Relaxed structures: SiGe

One point defect at a time was put into SiGe: Ge vacancy (site 4 of 4); Ge interstitial; H interstitial. The perfect cell has 32 atoms. Its lattice was held, and the atoms relaxed.

SiGe (P1), relaxed in PBEsol (GPAW):
32
Lattice="5.3282 -1.966 6.6966 6.5138 5.8979 -0.0012 -7.6994 1.966 6.6991" pbc="T T T"
Si 2.993 1.967 1.69
Si 5.307 5.897 2.121
Si -0.629 1.965 3.334
Si 5.885 3.931 3.332
Ge 1.749 1.967 3.731
Ge 8.263 3.933 3.73
Ge 1.749 5.899 3.731
Ge 2.393 0.002 5.017
Ge -4.121 1.968 5.018
Ge 2.393 3.934 5.017
Si 4.76 -0.001 5.413
Si -1.754 1.965 5.414
Si 4.76 3.931 5.413
Ge 5.305 1.965 6.702
Ge -1.209 3.931 6.703
Ge 11.818 3.931 6.7
Ge 5.305 5.897 6.702
Ge 7.724 1.966 7.15
Ge 1.21 0 7.151
Ge -5.304 1.966 7.152
Ge 1.21 3.932 7.151
Si 1.807 1.967 8.387
Si 8.321 3.933 8.386
Si 1.807 5.899 8.387
Si 4.121 1.965 8.819
Si -2.393 3.931 8.82
Si 4.121 5.897 8.819
Si -1.814 1.965 10.031
Si 4.7 3.931 10.03
Ge 0.563 1.967 10.429
Ge 1.207 3.934 11.715
Si 3.575 3.931 12.111

A neutral Ge vacancy (site 4 of 4) in SiGe (P1), 32-atom cell, relaxed in PBEsol (GPAW):
31
Lattice="5.3282 -1.966 6.6966 6.5138 5.8979 -0.0012 -7.6994 1.966 6.6991" pbc="T T T"
Si 3.011 1.941 1.671
Si 5.303 5.899 2.123
Si 5.899 3.927 3.334
Si -0.638 1.975 3.351
Ge 1.757 1.968 3.732
Ge 1.777 5.967 3.741
Ge 8.291 3.85 3.773
Ge -4.218 2.324 4.775
Ge 2.393 -0.004 5.083
Ge 2.402 3.95 5.072
Si 4.798 -0.003 5.407
Si -1.833 2.006 5.396
Si 4.783 3.932 5.427
Ge -1.228 0.033 6.704
Ge 5.309 1.955 6.726
Ge -1.192 3.943 6.705
Ge 11.791 3.908 6.69
Ge 7.78 1.909 7.002
Ge -5.283 1.981 7.035
Ge 1.196 0.104 7.284
Ge 1.228 3.898 7.253
Si 8.314 3.901 8.335
Si 1.817 5.955 8.387
Si 1.694 2.027 8.761
Si 4.084 1.975 8.849
Si -2.341 3.893 8.846
Si 4.156 5.924 8.855
Si 4.717 3.93 10.046
Si -1.667 1.956 10.081
Ge 1.146 3.477 11.359
Si 3.5 3.9 12.079

A neutral Ge interstitial in SiGe (P1), 32-atom cell, relaxed in PBEsol (GPAW):
33
Lattice="5.3282 -1.966 6.6966 6.5138 5.8979 -0.0012 -7.6994 1.966 6.6991" pbc="T T T"
Si 2.996 1.943 1.653
Si 5.308 5.904 2.093
Si -0.655 2.099 3.207
Si 5.829 3.8 3.217
Ge 1.775 2.004 3.699
Ge 8.258 3.881 3.713
Ge 1.75 5.905 3.724
Ge -0.127 0.006 4.547
Ge 2.504 -0.002 5.025
Ge -4.116 1.953 5.009
Ge 2.391 3.958 5.024
Si -1.754 1.963 5.378
Si 4.753 3.942 5.381
Si 4.87 0.022 5.467
Ge 5.341 2.018 6.708
Ge -1.193 3.911 6.683
Ge -1.184 7.839 6.696
Ge 5.204 5.902 6.889
Ge -5.292 1.944 7.142
Ge 1.218 0.004 7.183
Ge 7.751 1.968 7.159
Ge 1.21 3.935 7.15
Si 1.805 1.989 8.382
Si 8.328 3.924 8.4
Si 1.8 5.893 8.386
Si 4.105 2.101 8.774
Si -2.406 3.8 8.76
Si 4.045 5.905 9.012
Si -1.786 1.967 10.084
Si 4.702 3.942 10.088
Ge 0.587 1.957 10.426
Ge 1.216 3.906 11.727
Si 3.568 3.911 12.13

A neutral H interstitial in SiGe (P1), 32-atom cell, relaxed in PBEsol (GPAW):
33
Lattice="5.3282 -1.966 6.6966 6.5138 5.8979 -0.0012 -7.6994 1.966 6.6991" pbc="T T T"
Si 3.01 1.967 1.664
Si 5.321 5.9 2.087
Si -0.604 1.986 3.251
Si 5.874 3.915 3.263
Ge 1.764 1.972 3.697
Ge 8.232 3.926 3.724
Ge 1.767 5.905 3.686
Ge 2.459 0.001 4.947
Ge -4.108 1.957 4.993
Ge 2.392 3.945 4.983
Si -1.736 2.034 5.292
Si 4.757 3.874 5.302
Si 4.8 0.016 5.414
Ge -0.956 0.006 6.264
Ge 5.328 1.99 6.682
Ge -1.19 3.915 6.694
Ge 1.327 -0.001 7.095
Ge -5.286 1.968 7.133
Ge 7.747 1.958 7.111
Ge 1.229 3.929 7.122
H 4.697 5.892 7.74
Si 8.343 3.921 8.343
Si 1.83 1.971 8.355
Si 1.749 5.896 8.39
Si 4.137 1.987 8.775
Si -2.382 3.906 8.786
Si 3.933 5.895 9.173
Si -1.781 2.012 10.073
Si 4.709 3.882 10.082
Ge 0.599 1.958 10.396
Ge 1.232 3.929 11.681
Si 3.585 3.918 12.129
Ge 4.137 5.899 13.379
